Relaxed structures: GeO2

One point defect at a time was put into GeO2: O vacancy; Ge vacancy; Li interstitial. The perfect cell has 24 atoms. Its lattice was held, and the atoms relaxed.

A neutral Li interstitial in GeO2 (P42/mnm), 24-atom cell, relaxed in PBE (Quantum ESPRESSO):
{"group": "I-4", "cell": {"a": 6.349, "c": 11.624}, "sites": [["Ge", "8g", 0.2373, 0.7619, 0.0651], ["Ge", "8g", 0.2474, 0.7519, 0.312], ["Li", "2b", 0, 0, 0.5], ["O", "8g", 0.0513, 0.2482, 0.8109], ["O", "8g", 0.0545, 0.254, 0.5611], ["O", "8g", 0.0578, 0.2509, 0.3139], ["O", "8g", 0.0579, 0.2454, 0.0632]]}
